Relaxed structures: KCuMnS2

Superlattices of KCuMnS2 and KCuCdS2 were built with (001) interfaces. Each has n planes of Mn and then n of Cd, and n was varied. Each stands free: its atoms and lattice relaxed, so the two kinds of layer share one in-plane lattice. The two pure crystals are given unstrained, in the same structure.

KCuMnS2 (I-4m2), spin-polarized, relaxed in PBEsol (GPAW):
{"group": "I-4m2", "cell": {"a": 3.886, "c": 13.12}, "sites": [["Cu", "2d", 0, 0.5, 0.75], ["K", "2a", 0, 0, 0], ["Mn", "2c", 0, 0.5, 0.25], ["S", "4e", 0, 0, 0.3562]]}

K2Cu2MnCdS4 (P-4m2), 2 + 2 superlattice, spin-polarized, unstable to distortion according to a learned potential, relaxed in PBEsol (GPAW):
{"group": "P-4m2", "cell": {"a": 3.943, "c": 26.515}, "sites": [["Cd", "2g", 0, 0.5, 0.1277], ["Cu", "2g", 0, 0.5, 0.3776], ["Cu", "2g", 0, 0.5, 0.8723], ["K", "1b", 0.5, 0.5, 0], ["K", "1c", 0.5, 0.5, 0.5], ["K", "2e", 0, 0, 0.2551], ["Mn", "2g", 0, 0.5, 0.6224], ["S", "2e", 0, 0, 0.0692], ["S", "2e", 0, 0, 0.429], ["S", "2f", 0.5, 0.5, 0.1862], ["S", "2f", 0.5, 0.5, 0.3262]]}
